Computed properties of ZrMo3S8 (P-6m2)

ZrMo3S8 was modelled from TiMo3S8 (P-6m2; itself made from MoS2 by substitution) by replacing Ti by Zr.

We optimised the atoms and lattice with plane-wave PBE+D3(BJ) in VASP, keeping the symmetry.

Computing times, on virtual CPUs of a shared server
Method | k-points | One run
PBE+D3(BJ) (VASP) | 12×12×2 | 3.6 min on 4 CPUs
One run is the wall time to compute the 12-atom cell from scratch, at fixed geometry with those k-points, plus any analysis of its bands, orbitals and charges, which differs between methods.

The density of states is a broadened average over interpolated bands, and can be 20% or more from the value at the Fermi level itself. The formation energy's elemental references include the S8 molecule.

The crystal is hexagonal, P-6m2 (No. 187), with a = 3.239 Å, c = 24.076 Å. Its sites are S 2i (2/3, 1/3, 0.0691), 2g (0, 0, 0.1885), 2g (0, 0, 0.3160), 2i (2/3, 1/3, 0.4362); Zr 1a (0, 0, 0); Mo 2i (2/3, 1/3, 0.2523), 1b (0, 0, 1/2).

Property | PBE+D3(BJ)
Formation energy (eV/atom) | −1.055
Volume per atom (Å³) | 18.23
Density of states within 0.4 eV of E_F (states/eV per atom) | 0.13

It has no band gap in PBE+D3(BJ), and the states at the Fermi level are mainly Zr d, S p and Mo d. The tight-binding model GFN1-xTB disagrees on the band gap, giving 0.67 eV.